Crystal record: Co4Fe3Pd (P-6m2)

This crystal was built from CoNi (P-6m2; itself made from Co by substitution) by replacing 25% of the Ni by Pd in an ordered pattern, then replacing Ni by Fe.

PBEsol: plane-wave DFT (VASP), gave the structure
MACE-MPA-0: machine-learned potential, relaxed for itself
rSCAN: meta-GGA DFT (VASP), at the PBEsol geometry
LDA: all-electron DFT (FLEUR), at the PBEsol geometry

Computing times, on virtual CPUs of a shared AMD EPYC server
Method | k-points | One run
PBEsol (VASP) | 9×9×9 | not given
LDA (FLEUR) | 9×9×9 | 13 min on 8 CPUs
rSCAN (VASP) | 9×9×9 | not given
OFR2 (VASP) | 9×9×9 | not given
MACE-MPA-0 | n/a | under 1 s on 1 CPU
PBEsol+DMFT (w2dynamics) | 12×12×12 | not given
One run is the wall time to compute the 8-atom cell from scratch, at fixed geometry with those k-points, plus any analysis of its bands, orbitals and charges, which differs between methods. DMFT's k-points and times are for primitive cells, which can have fewer atoms, and one run covers its bands and all the iterations of its loop.

The density of states is a broadened average over interpolated bands, and can be 20% or more from the value at the Fermi level itself. The spins were started parallel, and another order may lie lower.

The crystal is hexagonal (P-6m2). Its primitive cell in POSCAR format:
Co4Fe3Pd
1.0
0 0 4.0883
5.0573 0 0
-2.5286 4.3797 0
Co Pd Fe
4 1 3
Direct
0.5 0.1726 0.3451
0.5 0.1726 0.8274
0.5 0.6667 0.3333
0.5 0.6549 0.8274
0 0 0
0 0 0.5
0 0.5 0
0 0.5 0.5

Property | Method and value
Formation energy (eV/atom) | PBEsol gives 0.100, MACE-MPA-0 gives 0.073
Spin moment per atom (μB) | PBEsol gives 1.79, rSCAN gives 1.98, LDA gives 1.62
Volume per atom (Å³) | PBEsol gives 11.32, MACE-MPA-0 gives 12.01
Bulk modulus (GPa) | MACE-MPA-0 gives 150
Density of states at E_F (states/eV per atom) | PBEsol gives 1.20, rSCAN gives 1.09, LDA gives 1.72

It has no band gap in PBEsol, and the states at the Fermi level are mainly Co d and Fe d. LDA in the program GPAW has no result, as it didn't converge within the allowed steps. Dynamical mean-field theory (PBEsol+DMFT in w2dynamics; U = 7.3 eV and J = 0.88 eV on Co d; U = 6.6 eV and J = 0.82 eV on Fe d; U = 5.1 eV and J = 0.7 eV on Pd d) describes the paramagnet at 600 K. Such results depend on U and J. The paramagnet is a metal whose quasiparticles are damped, so its mass enhancement is rough. It has a mass enhancement of 2.9 and unscreened d moments of up to 1.7 μB.

At 0 K, MACE-MPA-0 finds no imaginary vibration in a supercell of 64 atoms. In PBEsol it is unstable against its elements.